Ti3SnSe3Te5 (P3m1)

This crystal was modelled from Mo3VSe3Te5 (P3m1; itself made from MoTe2 by substitution) by replacing Mo by Ti, then replacing V by Sn.

How was it computed?
r2SCAN+rVV10: meta-GGA DFT (VASP), gave the structure
HSE06: hybrid DFT (VASP), at the r2SCAN+rVV10 geometry
rev-vdW-DF2: plane-wave DFT (VASP), relaxed for itself

Computing times, on virtual CPUs of a shared Intel Xeon server
Method | k-points | One run
r2SCAN+rVV10 (VASP) | 10×10×1 | 3 min on 8 CPUs
rev-vdW-DF2 (VASP) | 10×10×1 | 2 min on 8 CPUs
TM (VASP) | 10×10×1 | 34 min on 2 CPUs
HSE06 (VASP) | 10×10×1 | 31 min on 16 CPUs
One run is the wall time to compute the 12-atom cell from scratch, at fixed geometry with those k-points, plus any analysis of its bands, orbitals and charges, which differs between methods. HSE06 (VASP) takes its exact exchange from every second k-point along each axis.

A machine-learned potential finds that this structure, once disturbed, distorts and gains at least 35 meV per atom. HSE06 tends to make a metal's bands too wide and its moments too large, so a GGA is often nearer to measurement. The density of states is a broadened average over interpolated bands, and can be 20% or more from the value at the Fermi level itself.

Where are the atoms?
data_Ti3SnSe3Te5
_symmetry_space_group_name_H-M 'P3m1'
_symmetry_Int_Tables_number 156
_cell_length_a 3.692
_cell_length_b 3.692
_cell_length_c 27.448
_cell_angle_alpha 90
_cell_angle_beta 90
_cell_angle_gamma 120
loop_
_atom_site_label
_atom_site_fract_x
_atom_site_fract_y
_atom_site_fract_z
Sn1 0.3333 0.6667 0.1067
Se1 0.6667 0.3333 0.0458
Se2 0.6667 0.3333 0.6906
Se3 0.3333 0.6667 0.9329
Ti1 0.6667 0.3333 0.3784
Ti2 0.3333 0.6667 0.6381
Ti3 0.6667 0.3333 0.8804
Te1 0.3333 0.6667 0.3134
Te2 0.6667 0.3333 0.1878
Te3 0.3333 0.6667 0.4432
Te4 0.3333 0.6667 0.8125
Te5 0.6667 0.3333 0.5701

What does the calculation predict?
Formation energy (eV/atom): r2SCAN+rVV10 gives −0.655, rev-vdW-DF2 gives −0.563
Volume per atom (Å³): r2SCAN+rVV10 gives 27.01, rev-vdW-DF2 gives 26.47
Density of states within 0.4 eV of E_F (states/eV per atom): r2SCAN+rVV10 gives 0.50, HSE06 gives 0.23, rev-vdW-DF2 gives 0.66

It has no band gap in r2SCAN+rVV10, and the states at the Fermi level are mainly Ti d and Te p. It has none in HSE06 either.